Crystal record: Sn3GeSi2N8 (Imm2)

The starting structure is that of Si3N4 (Fd-3m), with 1/2 of the Si replaced by Sn and 1/6 of the Si replaced by Ge in one ordered arrangement.

Structure relaxed by PBEsol in the program VASP. Also run on that structure: the hybrid HSE06@PBE (GPAW). Relaxed separately: the machine-learned potential PET-OMAD-S.

Computing times, on virtual CPUs of a shared server
Method | k-points | One run
PBEsol (VASP) | 5×5×5 | not given
HSE06@PBE (GPAW) | 3×3×3 | 5.3 min on 4 CPUs
PET-OMAD-S | n/a | under 1 s on 1 CPU
One run is the wall time to compute the 14-atom cell from scratch, at fixed geometry with those k-points, plus any analysis of its bands, orbitals and charges, which differs between methods.

{"space_group": "Imm2 (No. 44)", "abc_angstrom": [5.977, 6.068, 8.493], "angles": [90, 90, 90], "sites": [["N", "4d", 0, 0.277, 0.8784], ["N", "4c", 0.2384, 0, 0.5952], ["N", "4d", 0, 0.2103, 0.3755], ["N", "4c", 0.2506, 0, 0.1469], ["Si", "4c", 0.2448, 0, 0.376], ["Ge", "2a", 0, 0, 0.0092], ["Sn", "4d", 0, 0.2501, 0.626], ["Sn", "2b", 0, 0.5, 0.2448]]}

Si has 6 N at 1.86 to 2.04 Å; Ge has 4 N at 1.90 to 2.01 Å.

Band gap (eV): PBEsol gives 0.86, HSE06@PBE gives 2.05
Formation energy (eV/atom): PBEsol gives −0.262, PET-OMAD-S gives −0.259
Volume per atom (Å³): PBEsol gives 11.00, PET-OMAD-S gives 10.98
Bulk modulus (GPa): PET-OMAD-S gives 209
Harmonic-mean electron mass (m_e): PBEsol gives 0.185
Harmonic-mean hole mass (m_e): PBEsol gives 0.83

In PBEsol the gap is direct; the valence edge is mainly N p; the conduction edge is mainly N s and Ge s.

At 0 K, PET-OMAD-S finds no imaginary vibration at the zone centre.